Relaxed structures: Sc3Ag3MnSe8

In Sc3Ag3MnSe8, every Mn atom was replaced by V, Cr or Re. Each began in the structure of Sc3Ag3MnSe8, and the atoms and the lattice relaxed within its symmetry.

Sc3Ag3MnSe8 (R-3m), spin-polarized, unstable to distortion according to a learned potential, relaxed in PBEsol:
{"group": "R-3m", "cell": {"a": 7.573, "c": 19.803}, "sites": [["Ag", "9d", 0, 0.5, 0.5], ["Mn", "3a", 0, 0, 0], ["Sc", "9e", 0, 0.5, 0], ["Se", "6c", 0, 0, 0.2559], ["Se", "18h", 0.0238, 0.5119, 0.7408]]}

Sc3Ag3CrSe8 (R-3m), spin-polarized, unstable to distortion according to a learned potential, relaxed in PBEsol:
{"group": "R-3m", "cell": {"a": 7.571, "c": 19.646}, "sites": [["Ag", "9d", 0, 0.5, 0.5], ["Cr", "3a", 0, 0, 0], ["Sc", "9e", 0, 0.5, 0], ["Se", "6c", 0, 0, 0.2558], ["Se", "18h", 0.0192, 0.5096, 0.7423]]}

Sc3Ag3ReSe8 (R-3m), spin-polarized, unstable to distortion according to a learned potential, relaxed in PBEsol:
{"group": "R-3m", "cell": {"a": 7.497, "c": 20.237}, "sites": [["Ag", "9d", 0, 0.5, 0.5], ["Re", "3a", 0, 0, 0], ["Sc", "9e", 0, 0.5, 0], ["Se", "6c", 0, 0, 0.2559], ["Se", "18h", 0.0181, 0.5091, 0.7423]]}
